Relaxed structures: Ti3Ta3C4Si2

One point defect at a time was put into Ti3Ta3C4Si2: Si vacancy; Ta vacancy (6-fold site); C interstitial. The perfect cell has 48 atoms. Its lattice was held, and the atoms relaxed.

A neutral Si vacancy in Ti3Ta3C4Si2 (P-3m1), 48-atom cell, relaxed in r2SCAN:
{"group": "P3m1", "cell": {"a": 6.222, "c": 17.713}, "sites": [["C", "1a", 0, 0, 0.5743], ["C", "1a", 0, 0, 0.9241], ["C", "1c", "2/3", "1/3", 0.0741], ["C", "1c", "2/3", "1/3", 0.4292], ["C", "3d", 0.1668, 0.3335, 0.4291], ["C", "3d", 0.1668, 0.3336, 0.0735], ["C", "3d", 0.5005, 0.001, 0.9239], ["C", "3d", 0.5016, 0.0033, 0.5721], ["Si", "1b", "1/3", "2/3", 0.2483], ["Si", "3d", 0.3133, 0.1567, 0.7517], ["Si", "3d", 0.3334, 0.1667, 0.2485], ["Ta", "1a", 0, 0, 0.3608], ["Ta", "1b", "1/3", "2/3", 0.999], ["Ta", "1c", "2/3", "1/3", 0.643], ["Ta", "3d", 0.1687, 0.3373, 0.639], ["Ta", "3d", 0.335, 0.1675, 0.9996], ["Ta", "3d", 0.5002, 0.0003, 0.3609], ["Ti", "1a", 0, 0, 0.137], ["Ti", "1b", "1/3", "2/3", 0.5005], ["Ti", "1c", "2/3", "1/3", 0.8599], ["Ti", "3d", 0.0002, 0.5001, 0.1369], ["Ti", "3d", 0.1662, 0.3324, 0.8629], ["Ti", "3d", 0.3349, 0.1674, 0.501]]}

A neutral Si vacancy in Ti3Ta3C4Si2 (P-3m1), 48-atom cell, relaxed in PBEsol:
{"group": "P3m1", "cell": {"a": 6.173, "c": 17.679}, "sites": [["C", "1b", "1/3", "2/3", 0.0738], ["C", "1b", "1/3", "2/3", 0.4301], ["C", "1c", "2/3", "1/3", 0.5739], ["C", "1c", "2/3", "1/3", 0.9239], ["C", "3d", 0.1671, 0.3341, 0.9238], ["C", "3d", 0.1681, 0.3362, 0.5718], ["C", "3d", 0.3332, 0.1666, 0.0734], ["C", "3d", 0.3333, 0.1666, 0.43], ["Si", "1a", 0, 0, 0.2479], ["Si", "3d", 0.0009, 0.5005, 0.2481], ["Si", "3d", 0.509, 0.018, 0.7521], ["Ta", "1a", 0, 0, 0.9988], ["Ta", "1b", "1/3", "2/3", 0.6423], ["Ta", "1c", "2/3", "1/3", 0.3612], ["Ta", "3d", 0.0012, 0.5006, 0.9993], ["Ta", "3d", 0.1669, 0.3337, 0.3616], ["Ta", "3d", 0.3298, 0.1649, 0.639], ["Ti", "1a", 0, 0, 0.5009], ["Ti", "1b", "1/3", "2/3", 0.8604], ["Ti", "1c", "2/3", "1/3", 0.1366], ["Ti", "3d", 0.0011, 0.5005, 0.5012], ["Ti", "3d", 0.1666, 0.3332, 0.1362], ["Ti", "3d", 0.3341, 0.1671, 0.8628]]}

A neutral Ta vacancy (6-fold site) in Ti3Ta3C4Si2 (P-3m1), 48-atom cell, relaxed in r2SCAN:
{"group": "P-3m1", "cell": {"a": 6.222, "c": 17.713}, "sites": [["C", "2d", "1/3", "2/3", 0.0725], ["C", "2d", "1/3", "2/3", 0.4289], ["C", "6i", 0.1672, 0.3344, 0.5713], ["C", "6i", 0.1722, 0.3443, 0.9241], ["Si", "2c", 0, 0, 0.2475], ["Si", "6i", 0.0092, 0.5046, 0.2477], ["Ta", "2d", "1/3", "2/3", 0.6404], ["Ta", "3e", 0, 0.5, 0], ["Ta", "6i", 0.1665, 0.3329, 0.3614], ["Ti", "1b", 0, 0, 0.5], ["Ti", "2d", "1/3", "2/3", 0.8589], ["Ti", "3f", 0, 0.5, 0.5], ["Ti", "6i", 0.1631, 0.3262, 0.1333]]}

A neutral Ta vacancy (6-fold site) in Ti3Ta3C4Si2 (P-3m1), 48-atom cell, relaxed in PBEsol:
{"group": "P-3m1", "cell": {"a": 6.173, "c": 17.679}, "sites": [["C", "2d", "1/3", "2/3", 0.0727], ["C", "2d", "1/3", "2/3", 0.4295], ["C", "6i", 0.1672, 0.3343, 0.5707], ["C", "6i", 0.171, 0.342, 0.9246], ["Si", "2c", 0, 0, 0.2471], ["Si", "6i", 0.0077, 0.5038, 0.2471], ["Ta", "2d", "1/3", "2/3", 0.6399], ["Ta", "3e", 0, 0.5, 0], ["Ta", "6i", 0.1665, 0.333, 0.3617], ["Ti", "1b", 0, 0, 0.5], ["Ti", "2d", "1/3", "2/3", 0.86], ["Ti", "3f", 0, 0.5, 0.5], ["Ti", "6i", 0.1634, 0.3269, 0.1332]]}

A neutral C interstitial in Ti3Ta3C4Si2 (P-3m1), 48-atom cell, relaxed in r2SCAN:
{"group": "P3m1", "cell": {"a": 6.222, "c": 17.713}, "sites": [["C", "1a", 0, 0, 0.0766], ["C", "1a", 0, 0, 0.428], ["C", "1a", 0, 0, 0.7534], ["C", "1b", "1/3", "2/3", 0.5698], ["C", "1b", "1/3", "2/3", 0.9291], ["C", "3d", 0.0003, 0.5001, 0.4279], ["C", "3d", 0.0005, 0.5003, 0.0764], ["C", "3d", 0.3346, 0.1673, 0.9285], ["C", "3d", 0.3347, 0.1674, 0.5696], ["Si", "1c", "2/3", "1/3", 0.2487], ["Si", "1c", "2/3", "1/3", 0.7524], ["Si", "3d", 0.1661, 0.3321, 0.2489], ["Si", "3d", 0.1727, 0.3454, 0.753], ["Ta", "1a", 0, 0, 0.6352], ["Ta", "1b", "1/3", "2/3", 0.3599], ["Ta", "1c", "2/3", "1/3", 0.0023], ["Ta", "3d", 0.167, 0.334, 0.0026], ["Ta", "3d", 0.3334, 0.1667, 0.3604], ["Ta", "3d", 0.5001, 0.0001, 0.638], ["Ti", "1a", 0, 0, 0.8674], ["Ti", "1b", "1/3", "2/3", 0.1395], ["Ti", "1c", "2/3", "1/3", 0.4999], ["Ti", "3d", 0.0009, 0.5004, 0.8654], ["Ti", "3d", 0.1676, 0.3353, 0.4988], ["Ti", "3d", 0.3337, 0.1668, 0.1394]]}

A neutral C interstitial in Ti3Ta3C4Si2 (P-3m1), 48-atom cell, relaxed in PBEsol:
{"group": "P3m1", "cell": {"a": 6.173, "c": 17.679}, "sites": [["C", "1a", 0, 0, 0.0766], ["C", "1a", 0, 0, 0.4286], ["C", "1a", 0, 0, 0.7534], ["C", "1b", "1/3", "2/3", 0.5692], ["C", "1b", "1/3", "2/3", 0.9289], ["C", "3d", 0.0003, 0.5001, 0.4286], ["C", "3d", 0.0005, 0.5002, 0.0764], ["C", "3d", 0.3345, 0.1673, 0.9285], ["C", "3d", 0.3347, 0.1674, 0.569], ["Si", "1c", "2/3", "1/3", 0.2484], ["Si", "1c", "2/3", "1/3", 0.7527], ["Si", "3d", 0.1662, 0.3323, 0.2485], ["Si", "3d", 0.174, 0.348, 0.7533], ["Ta", "1a", 0, 0, 0.6352], ["Ta", "1b", "1/3", "2/3", 0.3604], ["Ta", "1c", "2/3", "1/3", 0.0024], ["Ta", "3d", 0.1669, 0.3339, 0.0026], ["Ta", "3d", 0.3334, 0.1667, 0.3608], ["Ta", "3d", 0.5001, 0.0003, 0.6375], ["Ti", "1a", 0, 0, 0.8672], ["Ti", "1b", "1/3", "2/3", 0.139], ["Ti", "1c", "2/3", "1/3", 0.4997], ["Ti", "3d", 0.0004, 0.5002, 0.8659], ["Ti", "3d", 0.1675, 0.335, 0.4988], ["Ti", "3d", 0.3336, 0.1668, 0.139]]}
